Relaxed structures: CuInO2

In CuInO2, one Cu atom in 7 was replaced by Mg, Cd or Pb. All runs used one cell of 28 atoms, in which the atoms and the lattice relaxed.

Mg substituting for Cu in CuInO2 (R-3m), 1 in 7, relaxed in PBE (VASP):
{"group": "R-3", "cell": {"a": 8.912, "c": 17.703}, "sites": [["Cu", "18f", 0.0524, 0.245, 0.6662], ["In", "3b", 0, 0, 0.5], ["In", "18f", 0.0477, 0.2384, 0.1698], ["Mg", "3a", 0, 0, 0], ["O", "6c", 0, 0, 0.1077], ["O", "18f", 0.0493, 0.2417, 0.7708], ["O", "18f", 0.0507, 0.2401, 0.5615]]}

Cd substituting for Cu in CuInO2 (R-3m), 1 in 7, relaxed in PBE (VASP):
28
Lattice="-3.3668 -3.901 -5.9355 5.0565 -0.9683 -5.9436 1.6707 -4.864 5.9347" pbc="T T T"
O 1.674 -4.858 -9.823
O 1.689 -6.849 -7.754
O -0.032 -3.843 -7.759
O 3.406 -3.837 -7.78
Cu 1.691 -6.827 -5.901
Cu -0.024 -3.879 -5.908
Cu 3.371 -3.85 -5.915
Cd 4.707 -1.472 -5.934
O -0.016 -3.901 -4.053
O 1.689 -6.789 -4.044
O 3.343 -3.843 -4.045
In 0 -1.933 -3.098
In -0.004 -7.761 -3.013
In 5.038 -4.833 -3.042
In 3.356 -7.756 -2.915
In -1.686 -4.851 -2.873
In 1.676 -4.844 -2.946
In 3.356 -1.923 -2.816
O 0.002 -5.833 -1.865
O 3.388 -5.805 -1.867
O 1.632 -2.886 -1.858
Cu -0.037 -5.824 -0.012
Cu 3.462 -5.839 -0.007
Cu 1.604 -2.821 0.002
O -0.06 -5.835 1.838
O 3.425 -5.829 1.849
O 1.66 -2.84 1.858
O 1.671 -4.855 3.899

Pb substituting for Cu in CuInO2 (R-3m), 1 in 7, relaxed in PBE (VASP):
{"group": "R-3", "cell": {"a": 8.891, "c": 18.11}, "sites": [["Cu", "18f", 0.0659, 0.2654, 0.6643], ["In", "3b", 0, 0, 0.5], ["In", "18f", 0.0481, 0.24, 0.1784], ["O", "6c", 0, 0, 0.1294], ["O", "18f", 0.0545, 0.2569, 0.7668], ["O", "18f", 0.0577, 0.2439, 0.5614], ["Pb", "3a", 0, 0, 0]]}
